Relaxed structures: Pd2InF8

One point defect at a time was put into Pd2InF8: F vacancy (site 3 of 3); H interstitial. The perfect cell has 33 atoms. Its lattice was held, and the atoms relaxed.

A neutral F vacancy (site 3 of 3) in Pd2InF8 (C2/m), 33-atom cell, relaxed in r2SCAN:
32
Lattice="0 -6.8644 0 3.9278 3.4322 4.6242 -9.5691 0 5.4286" pbc="T T T"
F 0.896 -1.423 1.135
Pd 0.885 -3.407 1.153
F -1.563 0.035 1.305
F -1.021 -3.432 1.424
F 0.433 -3.55 3.591
F -1.331 -1.41 3.732
F 1.132 0.132 3.721
Pd -1.474 -3.38 3.806
F -1.619 -5.36 3.921
F -3.453 -3.103 3.935
F -6.026 -4.973 3.956
F -6.175 -2.037 3.973
Pd -6.122 -0.065 3.952
F -4.159 -0.22 4.312
In -0.531 0.057 4.979
In -5.134 -3.461 5.076
Pd 0.392 -3.356 6.137
F 0.339 1.536 6.144
F -4.046 -4.612 6.234
F 0.425 -1.382 6.157
F -6.108 -0.251 6.262
Pd -4.163 -0.259 6.332
F -2.154 -0.199 6.281
F -6.701 -3.355 6.396
F -1.538 -3.336 6.388
F -8.618 -5.39 6.491
F -4.53 -0.222 8.323
F -4.162 -3.29 8.534
F -6.653 -1.991 8.845
Pd -6.485 -0.035 8.784
F -6.395 1.93 8.752
In -5.664 -3.423 9.994

A neutral F vacancy (site 3 of 3) in Pd2InF8 (C2/m), 33-atom cell, relaxed in PBEsol:
32
Lattice="0 -6.8296 0 4.0505 3.4148 4.7628 -9.55 0 5.3209" pbc="T T T"
F 0.872 -5.376 1.113
Pd 0.822 -3.402 1.145
F 0.87 -1.428 1.144
F -1.637 -0.033 1.214
F -1.062 -3.412 1.485
F 0.513 -3.539 3.6
F -1.22 -1.394 3.736
F 1.307 0.149 3.837
F -5.926 -4.891 3.92
Pd -1.378 -3.355 3.87
F -6.111 -1.981 3.942
Pd -6.044 -0.013 3.941
F -3.346 -3.062 3.993
F -1.528 1.503 3.983
F -4.088 -0.182 4.294
In -0.424 0.044 5.019
In -5.073 -3.376 5.106
Pd 0.448 -3.369 6.18
F 0.516 -1.407 6.2
F -6.027 -0.239 6.237
F -4.069 -4.576 6.292
F -6.753 -3.37 6.309
Pd -4.084 -0.268 6.289
F -2.091 -0.243 6.283
F 0.381 1.5 6.262
F -1.459 -3.319 6.508
F -4.372 -0.262 8.264
F -3.955 -3.231 8.62
F -6.189 1.905 8.713
F -6.49 -1.991 8.82
Pd -6.295 -0.047 8.79
In -5.529 -3.42 10.005

A neutral H interstitial in Pd2InF8 (C2/m), 33-atom cell, relaxed in r2SCAN:
34
Lattice="0 -6.8644 0 3.9278 3.4322 4.6242 -9.5691 0 5.4286" pbc="T T T"
In -0.036 -0.09 0.098
F 0.935 -5.445 1.156
Pd 0.943 -3.46 1.284
F 0.985 -1.477 1.251
F -0.983 -3.45 1.447
F -1.614 -0.068 1.402
F 2.906 -2.099 3.528
F 1.031 -0.002 3.59
Pd -1.567 -3.463 3.749
F 0.373 -3.465 3.689
F -4.175 0.046 3.743
F -1.562 1.423 3.748
F -3.563 -3.469 3.783
F -1.582 -1.482 3.797
F -6.063 -1.978 4.012
Pd -6.103 0.007 3.951
F -6.223 -4.818 4.082
In -0.56 -0.019 4.88
In -5.043 -3.348 5.198
F 0.37 -1.479 6.047
Pd 0.325 -3.452 6.09
F 0.345 1.442 6.069
F -1.612 -3.425 6.195
F -2.112 0.046 6.222
Pd -4.089 0.073 6.236
F -4.075 -4.813 6.265
F -4.06 -1.914 6.308
F -6.633 -3.461 6.501
F -6.002 0.048 6.487
F -4.15 -3.418 8.746
H -3.584 -0.897 8.725
F -4.375 -0.279 8.718
Pd -6.542 -0.148 8.929
F -6.454 1.812 8.94

A neutral H interstitial in Pd2InF8 (C2/m), 33-atom cell, relaxed in PBEsol:
34
Lattice="0 -6.8296 0 4.0505 3.4148 4.7628 -9.55 0 5.3209" pbc="T T T"
In -0.036 -0.092 0.124
F 0.946 -5.427 1.201
Pd 0.921 -3.455 1.277
F 0.946 -1.485 1.307
F -1.665 -0.051 1.378
F -0.988 -3.465 1.512
F 3.09 -2.086 3.648
F 0.46 -3.435 3.739
F 1.2 -0.024 3.705
F -4.141 0.077 3.683
F -3.461 -3.463 3.799
Pd -1.468 -3.443 3.816
F -1.488 -1.471 3.833
F -1.446 1.417 3.772
F -5.978 -1.965 3.931
Pd -6.058 0.011 3.922
F -6.212 -4.786 4.015
In -0.457 -0.017 4.931
In -5.003 -3.331 5.159
F 0.432 -1.465 6.149
Pd 0.402 -3.431 6.156
Pd -4.059 0.055 6.194
F -2.085 0.066 6.203
F 0.426 1.433 6.156
F -4.072 -4.805 6.253
F -1.526 -3.414 6.28
F -4 -1.918 6.286
F -6.64 -3.43 6.415
F -5.959 0.004 6.472
H -3.4 -0.857 8.744
F -4.207 -0.218 8.677
F -3.974 -3.438 8.825
Pd -6.347 -0.141 8.994
F -6.302 1.813 8.971
